Relaxed structures: Nb4B2SnAs

In Nb4B2SnAs, one Nb atom in 16 (site 1 of 2) was replaced by V, Mo or Ta. All runs used one cell of 32 atoms, in which the atoms and the lattice relaxed.

Nb4B2SnAs (P-6m2), relaxed in HSE06:
{"group": "P-6m2", "cell": {"a": 3.327, "c": 12.874}, "sites": [["As", "1d", "1/3", "2/3", 0.5], ["B", "2i", "2/3", "1/3", 0.2652], ["Nb", "2g", 0, 0, 0.3608], ["Nb", "2h", "1/3", "2/3", 0.1741], ["Sn", "1a", 0, 0, 0]]}

Nb4B2SnAs (P-6m2), relaxed in HSEsol:
{"group": "P-6m2", "cell": {"a": 3.307, "c": 12.796}, "sites": [["As", "1d", "1/3", "2/3", 0.5], ["B", "2i", "2/3", "1/3", 0.265], ["Nb", "2g", 0, 0, 0.3609], ["Nb", "2h", "1/3", "2/3", 0.1735], ["Sn", "1a", 0, 0, 0]]}

V substituting for Nb (site 1 of 2) in Nb4B2SnAs (P-6m2), 1 in 16, relaxed in r2SCAN:
{"group": "P3m1", "cell": {"a": 6.67, "c": 12.896}, "sites": [["As", "1c", "2/3", "1/3", 0.4993], ["As", "3d", 0.1627, 0.3255, 0.497], ["B", "1b", "1/3", "2/3", 0.2657], ["B", "1b", "1/3", "2/3", 0.7338], ["B", "3d", 0.326, 0.163, 0.2684], ["B", "3d", 0.3345, 0.1672, 0.7341], ["Nb", "1a", 0, 0, 0.6393], ["Nb", "1c", "2/3", "1/3", 0.1767], ["Nb", "1c", "2/3", "1/3", 0.826], ["Nb", "3d", 0.0005, 0.5002, 0.3612], ["Nb", "3d", 0.0006, 0.5003, 0.6375], ["Nb", "3d", 0.1657, 0.3314, 0.1751], ["Nb", "3d", 0.1668, 0.3336, 0.826], ["Sn", "1a", 0, 0, 0.0001], ["Sn", "3d", 0.5005, 0.0009, 0.001], ["V", "1a", 0, 0, 0.3585]]}

V substituting for Nb (site 1 of 2) in Nb4B2SnAs (P-6m2), 1 in 16, relaxed in PBEsol:
{"group": "P3m1", "cell": {"a": 6.602, "c": 12.858}, "sites": [["As", "1c", "2/3", "1/3", 0.4992], ["As", "3d", 0.1625, 0.325, 0.4969], ["B", "1b", "1/3", "2/3", 0.2654], ["B", "1b", "1/3", "2/3", 0.734], ["B", "3d", 0.3258, 0.1629, 0.2683], ["B", "3d", 0.3345, 0.1673, 0.7343], ["Nb", "1a", 0, 0, 0.6395], ["Nb", "1c", "2/3", "1/3", 0.1763], ["Nb", "1c", "2/3", "1/3", 0.8267], ["Nb", "3d", 0.0006, 0.5003, 0.3611], ["Nb", "3d", 0.0007, 0.5004, 0.6375], ["Nb", "3d", 0.1658, 0.3316, 0.1743], ["Nb", "3d", 0.1668, 0.3337, 0.8267], ["Sn", "1a", 0, 0, 0.0001], ["Sn", "3d", 0.5005, 0.001, 0.001], ["V", "1a", 0, 0, 0.3585]]}

V substituting for Nb (site 1 of 2) in Nb4B2SnAs (P-6m2), 1 in 16, relaxed in HSE06:
{"group": "P3m1", "cell": {"a": 6.63, "c": 12.837}, "sites": [["As", "1c", "2/3", "1/3", 0.4992], ["As", "3d", 0.1624, 0.3247, 0.4968], ["B", "1b", "1/3", "2/3", 0.2657], ["B", "1b", "1/3", "2/3", 0.7337], ["B", "3d", 0.3256, 0.1628, 0.2687], ["B", "3d", 0.3346, 0.1673, 0.734], ["Nb", "1a", 0, 0, 0.6394], ["Nb", "1c", "2/3", "1/3", 0.1771], ["Nb", "1c", "2/3", "1/3", 0.8259], ["Nb", "3d", 0.0006, 0.5003, 0.6373], ["Nb", "3d", 0.0006, 0.5003, 0.3613], ["Nb", "3d", 0.1657, 0.3314, 0.1753], ["Nb", "3d", 0.1669, 0.3337, 0.8258], ["Sn", "1a", 0, 0, 0], ["Sn", "3d", 0.5005, 0.001, 0.001], ["V", "1a", 0, 0, 0.3584]]}

V substituting for Nb (site 1 of 2) in Nb4B2SnAs (P-6m2), 1 in 16, relaxed in HSEsol:
{"group": "P3m1", "cell": {"a": 6.59, "c": 12.754}, "sites": [["As", "1c", "2/3", "1/3", 0.4992], ["As", "3d", 0.1622, 0.3245, 0.4967], ["B", "1b", "1/3", "2/3", 0.2654], ["B", "1b", "1/3", "2/3", 0.734], ["B", "3d", 0.3252, 0.1626, 0.2685], ["B", "3d", 0.3346, 0.1673, 0.7343], ["Nb", "1a", 0, 0, 0.6394], ["Nb", "1c", "2/3", "1/3", 0.1766], ["Nb", "1c", "2/3", "1/3", 0.8265], ["Nb", "3d", 0.0006, 0.5003, 0.3613], ["Nb", "3d", 0.0006, 0.5003, 0.6372], ["Nb", "3d", 0.1657, 0.3315, 0.1746], ["Nb", "3d", 0.1669, 0.3337, 0.8264], ["Sn", "1a", 0, 0, 0], ["Sn", "3d", 0.5005, 0.0011, 0.001], ["V", "1a", 0, 0, 0.3585]]}

Mo substituting for Nb (site 1 of 2) in Nb4B2SnAs (P-6m2), 1 in 16, relaxed in r2SCAN:
{"group": "P3m1", "cell": {"a": 6.688, "c": 12.887}, "sites": [["As", "1c", "2/3", "1/3", 0.4993], ["As", "3d", 0.1649, 0.3299, 0.4984], ["B", "1b", "1/3", "2/3", 0.2649], ["B", "1b", "1/3", "2/3", 0.7342], ["B", "3d", 0.3306, 0.1653, 0.2666], ["B", "3d", 0.3339, 0.167, 0.7346], ["Mo", "1a", 0, 0, 0.3577], ["Nb", "1a", 0, 0, 0.6396], ["Nb", "1c", "2/3", "1/3", 0.1764], ["Nb", "1c", "2/3", "1/3", 0.8262], ["Nb", "3d", 0.0013, 0.5006, 0.3611], ["Nb", "3d", 0.1661, 0.3323, 0.1746], ["Nb", "3d", 0.1669, 0.3339, 0.8259], ["Nb", "3d", 0.5001, 0.0001, 0.6387], ["Sn", "1a", 0, 0, 0.9999], ["Sn", "3d", 0.5003, 0.0006, 0.0006]]}

Mo substituting for Nb (site 1 of 2) in Nb4B2SnAs (P-6m2), 1 in 16, relaxed in PBEsol:
{"group": "P3m1", "cell": {"a": 6.621, "c": 12.846}, "sites": [["As", "1c", "2/3", "1/3", 0.4993], ["As", "3d", 0.1649, 0.3298, 0.4984], ["B", "1b", "1/3", "2/3", 0.2648], ["B", "1b", "1/3", "2/3", 0.7344], ["B", "3d", 0.3305, 0.1653, 0.2665], ["B", "3d", 0.334, 0.167, 0.7348], ["Mo", "1a", 0, 0, 0.3578], ["Nb", "1a", 0, 0, 0.6398], ["Nb", "1c", "2/3", "1/3", 0.1758], ["Nb", "1c", "2/3", "1/3", 0.8269], ["Nb", "3d", 0.0012, 0.5006, 0.3611], ["Nb", "3d", 0.1662, 0.3324, 0.1739], ["Nb", "3d", 0.1669, 0.3339, 0.8266], ["Nb", "3d", 0.5001, 0.0001, 0.6386], ["Sn", "1a", 0, 0, 0.9998], ["Sn", "3d", 0.5003, 0.0006, 0.0006]]}

Mo substituting for Nb (site 1 of 2) in Nb4B2SnAs (P-6m2), 1 in 16, relaxed in HSE06:
{"group": "P3m1", "cell": {"a": 6.649, "c": 12.822}, "sites": [["As", "1c", "2/3", "1/3", 0.4993], ["As", "3d", 0.1648, 0.3296, 0.4983], ["B", "1b", "1/3", "2/3", 0.2648], ["B", "1b", "1/3", "2/3", 0.7341], ["B", "3d", 0.331, 0.1655, 0.2666], ["B", "3d", 0.3339, 0.167, 0.7346], ["Mo", "1a", 0, 0, 0.3581], ["Nb", "1a", 0, 0, 0.6397], ["Nb", "1c", "2/3", "1/3", 0.1764], ["Nb", "1c", "2/3", "1/3", 0.8261], ["Nb", "3d", 0.0013, 0.5007, 0.3613], ["Nb", "3d", 0.1661, 0.3321, 0.1747], ["Nb", "3d", 0.1669, 0.3339, 0.8258], ["Nb", "3d", 0.5001, 0.0003, 0.6386], ["Sn", "1a", 0, 0, 0.9998], ["Sn", "3d", 0.5002, 0.0004, 0.0006]]}

Mo substituting for Nb (site 1 of 2) in Nb4B2SnAs (P-6m2), 1 in 16, relaxed in HSEsol:
{"group": "P3m1", "cell": {"a": 6.611, "c": 12.736}, "sites": [["As", "1c", "2/3", "1/3", 0.4993], ["As", "3d", 0.1647, 0.3295, 0.4983], ["B", "1b", "1/3", "2/3", 0.2645], ["B", "1b", "1/3", "2/3", 0.7345], ["B", "3d", 0.3309, 0.1655, 0.2663], ["B", "3d", 0.334, 0.167, 0.735], ["Mo", "1a", 0, 0, 0.3581], ["Nb", "1a", 0, 0, 0.6397], ["Nb", "1c", "2/3", "1/3", 0.1757], ["Nb", "1c", "2/3", "1/3", 0.8269], ["Nb", "3d", 0.0013, 0.5007, 0.3613], ["Nb", "3d", 0.1661, 0.3322, 0.1739], ["Nb", "3d", 0.167, 0.3339, 0.8266], ["Nb", "3d", 0.5001, 0.0002, 0.6385], ["Sn", "1a", 0, 0, 0.9998], ["Sn", "3d", 0.5002, 0.0005, 0.0006]]}

Ta substituting for Nb (site 1 of 2) in Nb4B2SnAs (P-6m2), 1 in 16, relaxed in r2SCAN:
{"group": "P3m1", "cell": {"a": 6.694, "c": 12.924}, "sites": [["As", "1c", "2/3", "1/3", 0.5], ["As", "3d", 0.1664, 0.3327, 0.4997], ["B", "1b", "1/3", "2/3", 0.2652], ["B", "1b", "1/3", "2/3", 0.7347], ["B", "3d", 0.3324, 0.1662, 0.2655], ["B", "3d", 0.3334, 0.1667, 0.7348], ["Nb", "1a", 0, 0, 0.6394], ["Nb", "1c", "2/3", "1/3", 0.1743], ["Nb", "1c", "2/3", "1/3", 0.8261], ["Nb", "3d", 0.1667, 0.3333, 0.8261], ["Nb", "3d", 0.1667, 0.3334, 0.174], ["Nb", "3d", 0.5, 0, 0.6392], ["Nb", "3d", 0.5, 0, 0.3607], ["Sn", "1a", 0, 0, 0], ["Sn", "3d", 0.5001, 0.0002, 0.0001], ["Ta", "1a", 0, 0, 0.36]]}

Ta substituting for Nb (site 1 of 2) in Nb4B2SnAs (P-6m2), 1 in 16, relaxed in PBEsol:
{"group": "P3m1", "cell": {"a": 6.629, "c": 12.879}, "sites": [["As", "1c", "2/3", "1/3", 0.5], ["As", "3d", 0.1665, 0.333, 0.4999], ["B", "1b", "1/3", "2/3", 0.265], ["B", "1b", "1/3", "2/3", 0.735], ["B", "3d", 0.3328, 0.1664, 0.2651], ["B", "3d", 0.3334, 0.1667, 0.7351], ["Nb", "1a", 0, 0, 0.6394], ["Nb", "1c", "2/3", "1/3", 0.1735], ["Nb", "1c", "2/3", "1/3", 0.8268], ["Nb", "3d", 0.1667, 0.3333, 0.8268], ["Nb", "3d", 0.1667, 0.3334, 0.1733], ["Nb", "3d", 0.5, 0, 0.6393], ["Nb", "3d", 0.5, 0.0001, 0.3607], ["Sn", "1a", 0, 0, 0], ["Sn", "3d", 0.5001, 0.0001, 0], ["Ta", "1a", 0, 0, 0.3599]]}

Ta substituting for Nb (site 1 of 2) in Nb4B2SnAs (P-6m2), 1 in 16, relaxed in HSE06:
{"group": "P3m1", "cell": {"a": 6.655, "c": 12.868}, "sites": [["As", "1c", "2/3", "1/3", 0.5001], ["As", "3d", 0.1666, 0.3333, 0.5], ["B", "1b", "1/3", "2/3", 0.2652], ["B", "1b", "1/3", "2/3", 0.7348], ["B", "3d", 0.3329, 0.1664, 0.2653], ["B", "3d", 0.3334, 0.1667, 0.7348], ["Nb", "1a", 0, 0, 0.6393], ["Nb", "1c", "2/3", "1/3", 0.1743], ["Nb", "1c", "2/3", "1/3", 0.8259], ["Nb", "3d", 0.1667, 0.3333, 0.8259], ["Nb", "3d", 0.1667, 0.3334, 0.1741], ["Nb", "3d", 0.5, 0.0001, 0.6392], ["Nb", "3d", 0.5001, 0.0001, 0.3608], ["Sn", "1a", 0, 0, 0], ["Sn", "3d", 0.5001, 0.0001, 0], ["Ta", "1a", 0, 0, 0.3602]]}

Ta substituting for Nb (site 1 of 2) in Nb4B2SnAs (P-6m2), 1 in 16, relaxed in HSEsol:
{"group": "P3m1", "cell": {"a": 6.614, "c": 12.791}, "sites": [["As", "1c", "2/3", "1/3", 0.5], ["As", "3d", 0.1666, 0.3332, 0.5], ["B", "1b", "1/3", "2/3", 0.265], ["B", "1b", "1/3", "2/3", 0.735], ["B", "3d", 0.3329, 0.1665, 0.2651], ["B", "3d", 0.3334, 0.1667, 0.735], ["Nb", "1a", 0, 0, 0.6392], ["Nb", "1c", "2/3", "1/3", 0.1737], ["Nb", "1c", "2/3", "1/3", 0.8265], ["Nb", "3d", 0.1667, 0.3333, 0.8266], ["Nb", "3d", 0.1667, 0.3335, 0.1735], ["Nb", "3d", 0.5, 0, 0.6391], ["Nb", "3d", 0.5, 0.0001, 0.3609], ["Sn", "1a", 0, 0, 0], ["Sn", "3d", 0.5001, 0.0001, 0], ["Ta", "1a", 0, 0, 0.3603]]}
